Relaxed structures: InGa4N5

In InGa4N5, a fraction x of the Ga atoms was replaced by B. Every composition used one cell of 20 atoms with 8 of these sites, and the atoms and the lattice relaxed.

InGa4N5 (P1), relaxed in r2SCAN (VASP):
20
Lattice="-5.3975 1.6233 -0.0008 0.0004 6.4945 -0.0002 -1.4731 -1.6235 -6.9539" pbc="T T T"
Ga -1.457 1.624 -6.876
Ga -1.457 4.872 -6.876
N -6.366 1.624 -5.869
N -6.366 4.871 -5.869
Ga -4.408 1.623 -5.649
Ga -4.408 4.87 -5.649
N -3.901 -0.001 -4.681
N -3.901 3.247 -4.681
Ga -2.012 0 -4.207
Ga -2.012 3.248 -4.207
N -1.639 1.624 -3.159
N -1.639 4.871 -3.159
In -4.917 3.247 -2.79
In -4.917 6.494 -2.791
N -4.345 1.623 -1.552
N -4.345 4.87 -1.552
Ga -2.423 1.623 -1.359
Ga -2.422 4.871 -1.359
N -1.901 3.247 -0.37
N -1.901 6.494 -0.37

InGa4N5 (started in P1), relaxed in PBEsol (Quantum ESPRESSO) (doubtful: it relaxed to a cell whose proportions differ from the given one's by over 8%):
{"group": "Cm", "cell": {"a": 10.769, "b": 3.24, "c": 7.965, "beta": 119.43}, "sites": [["Ga", "2a", 0.2036, 0, 0.8118], ["Ga", "2a", 0.2955, 0.5, 0.1955], ["Ga", "2a", 0.4059, 0, 0.6046], ["Ga", "2a", 0.4948, 0.5, 0.9891], ["In", "2a", 0.1013, 0.5, 0.4013], ["N", "2a", 0.1059, 0.5, 0.6724], ["N", "2a", 0.1957, 0, 0.0531], ["N", "2a", 0.3165, 0.5, 0.4542], ["N", "2a", 0.3967, 0, 0.8441], ["N", "2a", 0.4842, 0.5, 0.2239]]}

In2Ga7BN10 (P1), relaxed in PBEsol (Quantum ESPRESSO) (doubtful: it relaxed to a cell whose proportions differ from the given one's by over 8%):
20
Lattice="-5.2573 1.5867 -0.0076 0.0021 6.3537 -0.0019 -1.4437 -1.5868 -6.826" pbc="T T T"
Ga -6.677 3.176 -6.764
B -6.669 6.354 -6.788
N -6.29 1.379 -5.922
N -6.268 4.971 -5.921
Ga -4.371 1.549 -5.579
Ga -4.31 4.804 -5.583
N -3.831 0.01 -4.565
N -3.909 3.169 -4.603
Ga -1.956 -0.038 -4.195
Ga -1.989 3.213 -4.206
N -1.636 1.59 -3.142
N -1.585 4.76 -3.113
In -4.798 3.148 -2.661
In -4.773 6.389 -2.684
N -4.165 4.78 -1.51
N -4.334 1.577 -1.274
Ga -2.35 1.557 -1.292
Ga -2.264 4.795 -1.308
N -1.843 3.169 -0.363
N -1.578 6.358 -0.308

InGa2B2N5 (P1), relaxed in PBEsol (Quantum ESPRESSO) (doubtful: it relaxed to a cell whose proportions differ from the given one's by over 8%):
20
Lattice="-5.0125 1.5826 0.0621 -0.0952 6.0149 0.0257 -1.2651 -1.5098 -6.283" pbc="T T T"
Ga -1.304 1.546 -6.131
B -6.34 6.02 -6.084
N -5.675 1.425 -5.31
B -4.002 1.562 -5.131
Ga -4.097 4.516 -5.123
N -6.078 4.785 -5.058
N -3.573 0.243 -4.416
N -3.522 2.856 -4.243
Ga -1.79 -0.001 -3.81
B -1.963 3.017 -3.787
N -1.545 1.743 -2.959
N -1.773 4.331 -2.738
In -4.683 6.056 -2.542
In -4.504 3.059 -2.399
N -3.803 4.659 -1.256
Ga -2.239 1.539 -1.163
B -2.278 4.498 -1.17
N -4.146 1.46 -1.1
N -1.632 5.883 -0.384
N -1.944 3.22 -0.251

In2GaB7N10 (P1), relaxed in PBEsol (Quantum ESPRESSO) (doubtful: it relaxed to a cell whose proportions differ from the given one's by over 8%):
20
Lattice="-4.6818 1.3808 -0.0284 0.0068 5.5456 -0.0038 -1.3145 -1.3839 -6.0199" pbc="T T T"
B -1.286 1.387 -5.875
B -5.926 5.547 -5.946
Ga -3.874 4.157 -5.086
N -5.57 1.382 -5.048
B -3.768 1.383 -4.952
N -1.096 2.776 -5.036
N -3.298 0.15 -4.189
N -3.362 2.615 -4.168
B -1.842 0.043 -3.696
B -1.908 2.738 -3.7
N -1.63 1.413 -2.785
N -1.71 4.136 -2.812
In -4.303 2.759 -2.353
In -4.344 5.551 -2.417
B -2.055 1.393 -1.203
B -2.078 4.149 -1.209
N -3.572 1.35 -1.042
N -3.624 4.184 -1.038
N -1.404 5.554 -0.582
N -1.561 2.763 -0.38

InB4N5 (Cm), relaxed in r2SCAN (VASP):
{"group": "Cm", "cell": {"a": 9.086, "b": 2.706, "c": 6.81, "beta": 117.95}, "sites": [["B", "2a", 0.2034, 0, 0.8292], ["B", "2a", 0.2929, 0.5, 0.1859], ["B", "2a", 0.4201, 0, 0.6163], ["B", "2a", 0.4825, 0.5, 0.975], ["In", "2a", 0.105, 0.5, 0.4036], ["N", "2a", 0.1134, 0.5, 0.7112], ["N", "2a", 0.1888, 0, 0.0585], ["N", "2a", 0.3491, 0.5, 0.4632], ["N", "2a", 0.3916, 0, 0.834], ["N", "2a", 0.453, 0.5, 0.1729]]}

InB4N5 (Cm), relaxed in PBEsol (Quantum ESPRESSO) (doubtful: it relaxed to a cell whose proportions differ from the given one's by over 8%):
{"group": "Cm", "cell": {"a": 9.057, "b": 2.696, "c": 6.784, "beta": 118.04}, "sites": [["B", "2a", 0.2043, 0, 0.8295], ["B", "2a", 0.2925, 0.5, 0.1872], ["B", "2a", 0.4195, 0, 0.6153], ["B", "2a", 0.4832, 0.5, 0.9746], ["In", "2a", 0.1049, 0.5, 0.4039], ["N", "2a", 0.1136, 0.5, 0.7115], ["N", "2a", 0.1886, 0, 0.0588], ["N", "2a", 0.3489, 0.5, 0.4626], ["N", "2a", 0.3916, 0, 0.8337], ["N", "2a", 0.4529, 0.5, 0.1728]]}
